Relaxed structures: NaBiO2

The crystal structure of NaBiO2 was changed from P4mm to P21/m, P63/mmc, R-3m or C2/m. The composition was held, and the atoms and the lattice relaxed within each structure's symmetry.

NaBiO2 (P4mm), unstable to distortion according to a learned potential, relaxed in PBE (doubtful):
{"group": "P4mm", "cell": {"a": 4.152, "c": 3.922}, "sites": [["Bi", "1b", 0.5, 0.5, 0.7786], ["Na", "1a", 0, 0, 0.2331], ["O", "2c", 0, 0.5, 0.9941]]}

NaBiO2 (P63/mmc), unstable to distortion according to a learned potential, relaxed in PBE:
{"group": "P6_3/mmc", "cell": {"a": 3.662, "c": 13.403}, "sites": [["Bi", "2a", 0, 0, 0], ["Na", "2c", "1/3", "2/3", 0.25], ["O", "4f", "1/3", "2/3", 0.0901]]}
